Relaxed structures: Y2Zn6In

In Y2Zn6In, every In atom was replaced by Mg, Ga or Sn. Each began in the structure of Y2Zn6In, and the atoms and the lattice relaxed within its symmetry.

Y2Zn6In (P-3m1), relaxed in PBEsol:
{"group": "P-3m1", "cell": {"a": 5.709, "c": 5.786}, "sites": [["In", "1a", 0, 0, 0], ["Y", "2d", "1/3", "2/3", 0.1511], ["Zn", "6i", 0.1836, 0.3671, 0.6522]]}

Y2Zn6Mg (P-3m1), relaxed in PBEsol:
{"group": "P-3m1", "cell": {"a": 5.734, "c": 5.761}, "sites": [["Mg", "1a", 0, 0, 0], ["Y", "2d", "1/3", "2/3", 0.1496], ["Zn", "6i", 0.1825, 0.365, 0.6552]]}

Y2Zn6Ga (P-3m1), relaxed in PBEsol:
{"group": "P-3m1", "cell": {"a": 5.577, "c": 5.776}, "sites": [["Ga", "1a", 0, 0, 0], ["Y", "2d", "1/3", "2/3", 0.1419], ["Zn", "6i", 0.1781, 0.3561, 0.6602]]}

Y2Zn6Sn (P-3m1), relaxed in PBEsol:
{"group": "P-3m1", "cell": {"a": 5.692, "c": 5.82}, "sites": [["Sn", "1a", 0, 0, 0], ["Y", "2d", "1/3", "2/3", 0.1442], ["Zn", "6i", 0.1835, 0.3671, 0.65]]}
